Relaxed structures: Au6SnGe

Biaxial strain was applied to Au6SnGe in the (001) plane. Positive strain is tensile. Indices refer to the conventional cell of the ordered crystal (Pmm2). The atoms and the rest of the lattice relaxed, so that the only stress is the imposed one.

Au6SnGe (Pmm2), -0.8% biaxial strain in the (001) plane, relaxed in PBEsol:
{"group": "Pmm2", "cell": {"a": 4.802, "b": 5.857, "c": 5.058}, "sites": [["Au", "1b", 0, 0.5, 0.6639], ["Au", "1c", 0.5, 0, 0.3319], ["Au", "2g", 0, 0.2553, 0.1677], ["Au", "2h", 0.5, 0.2525, 0.8371], ["Ge", "1d", 0.5, 0.5, 0.3261], ["Sn", "1a", 0, 0, 0.6683]]}

Au6SnGe (Pmm2), -1.6% biaxial strain in the (001) plane, relaxed in PBEsol:
{"group": "Pmm2", "cell": {"a": 4.764, "b": 5.81, "c": 5.121}, "sites": [["Au", "1b", 0, 0.5, 0.6655], ["Au", "1c", 0.5, 0, 0.3305], ["Au", "2g", 0, 0.2551, 0.1686], ["Au", "2h", 0.5, 0.2518, 0.8368], ["Ge", "1d", 0.5, 0.5, 0.3268], ["Sn", "1a", 0, 0, 0.6663]]}

Au6SnGe (Pmm2), -2.4% biaxial strain in the (001) plane, relaxed in PBEsol:
{"group": "Pmm2", "cell": {"a": 4.725, "b": 5.763, "c": 5.189}, "sites": [["Au", "1b", 0, 0.5, 0.6672], ["Au", "1c", 0.5, 0, 0.3283], ["Au", "2g", 0, 0.2551, 0.1688], ["Au", "2h", 0.5, 0.2512, 0.837], ["Ge", "1d", 0.5, 0.5, 0.3299], ["Sn", "1a", 0, 0, 0.6631]]}

Au6SnGe (Pmm2), -2.4% biaxial strain in the (001) plane, other dimensions held, relaxed in PBEsol:
{"group": "Pmm2", "cell": {"a": 4.725, "b": 5.763, "c": 5.0}, "sites": [["Au", "1b", 0, 0.5, 0.6627], ["Au", "1c", 0.5, 0, 0.3331], ["Au", "2g", 0, 0.2547, 0.1676], ["Au", "2h", 0.5, 0.2524, 0.8368], ["Ge", "1d", 0.5, 0.5, 0.3271], ["Sn", "1a", 0, 0, 0.6684]]}
